Relaxed structures: Ge2PBr

Biaxial strain was applied to a sheet of Ge2PBr in its plane. Positive strain is tensile. Only the atoms relaxed in the strained cells.

A sheet of Ge2PBr, relaxed in PBEsol (GPAW):
8
Lattice="4.4159 0 0 0 3.7306 0 0 0 21.5234" pbc="T T F"
Br 2.306 0 6.531
Ge 3.718 1.865 7.795
Ge 0.648 0 9.524
P 2.16 1.865 9.705
P 4.368 0 11.818
Ge 2.856 1.865 11.999
Ge 1.51 0 13.728
Br 0.098 1.865 14.992

A sheet of Ge2PBr, -2% biaxial strain in its plane, relaxed in PBEsol (GPAW):
8
Lattice="4.3283 0 0 0 3.6556 0 0 0 21.5234" pbc="T T F"
Br 2.23 0 6.472
Ge 3.667 1.828 7.751
Ge 0.618 0 9.527
P 2.142 1.828 9.688
P 4.307 0 11.836
Ge 2.782 1.828 11.997
Ge 1.502 0 13.773
Br 0.066 1.828 15.051

A sheet of Ge2PBr, -1% biaxial strain in its plane, relaxed in PBEsol (GPAW):
8
Lattice="4.3725 0 0 0 3.6929 0 0 0 21.5234" pbc="T T F"
Br 2.267 0 6.503
Ge 3.693 1.846 7.773
Ge 0.634 0 9.525
P 2.152 1.846 9.697
P 4.338 0 11.827
Ge 2.82 1.846 11.998
Ge 1.507 0 13.751
Br 0.081 1.846 15.02

A sheet of Ge2PBr, +1% biaxial strain in its plane, relaxed in PBEsol (GPAW):
8
Lattice="4.4608 0 0 0 3.7676 0 0 0 21.5234" pbc="T T F"
Br 2.347 0 6.556
Ge 3.743 1.884 7.817
Ge 0.663 0 9.524
P 2.168 1.884 9.713
P 4.399 0 11.81
Ge 2.893 1.884 12
Ge 1.513 0 13.707
Br 0.117 1.884 14.968

A sheet of Ge2PBr, +2% biaxial strain in its plane, relaxed in PBEsol (GPAW):
8
Lattice="4.505 0 0 0 3.8049 0 0 0 21.5234" pbc="T T F"
Br 2.39 0 6.579
Ge 3.767 1.902 7.839
Ge 0.676 0 9.523
P 2.176 1.902 9.721
P 4.429 0 11.802
Ge 2.929 1.902 12
Ge 1.515 0 13.684
Br 0.138 1.902 14.944
